Relaxed structures: CsGeBr3

In CsGeBr3, every Ge atom was replaced by Cd or Sn. Each began in the structure of CsGeBr3, and the atoms and the lattice relaxed within its symmetry.

CsGeBr3 (Pm-3m), unstable to distortion according to a learned potential, relaxed in SCAN (GPAW):
{"group": "Pm-3m", "cell": {"a": 5.54}, "sites": [["Br", "3c", 0, 0.5, 0.5], ["Cs", "1a", 0, 0, 0], ["Ge", "1b", 0.5, 0.5, 0.5]]}

CsCdBr3 (Pm-3m), relaxed in LDA (GPAW):
{"group": "Pm-3m", "cell": {"a": 5.385}, "sites": [["Br", "3c", 0, 0.5, 0.5], ["Cd", "1b", 0.5, 0.5, 0.5], ["Cs", "1a", 0, 0, 0]]}

CsSnBr3 (Pm-3m), unstable to distortion according to a learned potential, relaxed in SCAN (GPAW):
{"group": "Pm-3m", "cell": {"a": 5.829}, "sites": [["Br", "3c", 0, 0.5, 0.5], ["Cs", "1a", 0, 0, 0], ["Sn", "1b", 0.5, 0.5, 0.5]]}

CsCdBr3 (Pm-3m), held on the lattice of CsGeBr3, relaxed in r2SCAN (VASP):
{"group": "Pm-3m", "cell": {"a": 5.556}, "sites": [["Br", "3c", 0, 0.5, 0.5], ["Cd", "1b", 0.5, 0.5, 0.5], ["Cs", "1a", 0, 0, 0]]}

CsCdBr3 (Pm-3m), held on the lattice of CsGeBr3, relaxed in PBEsol (ABINIT):
{"group": "Pm-3m", "cell": {"a": 5.496}, "sites": [["Br", "3c", 0, 0.5, 0.5], ["Cd", "1b", 0.5, 0.5, 0.5], ["Cs", "1a", 0, 0, 0]]}

CsCdBr3 (Pm-3m), held on the lattice of CsGeBr3, relaxed in LDA (GPAW):
{"group": "Pm-3m", "cell": {"a": 5.403}, "sites": [["Br", "3c", 0, 0.5, 0.5], ["Cd", "1b", 0.5, 0.5, 0.5], ["Cs", "1a", 0, 0, 0]]}

CsCdBr3 (Pm-3m), held on the lattice of CsGeBr3, relaxed in SCAN (GPAW):
{"group": "Pm-3m", "cell": {"a": 5.54}, "sites": [["Br", "3c", 0, 0.5, 0.5], ["Cd", "1b", 0.5, 0.5, 0.5], ["Cs", "1a", 0, 0, 0]]}
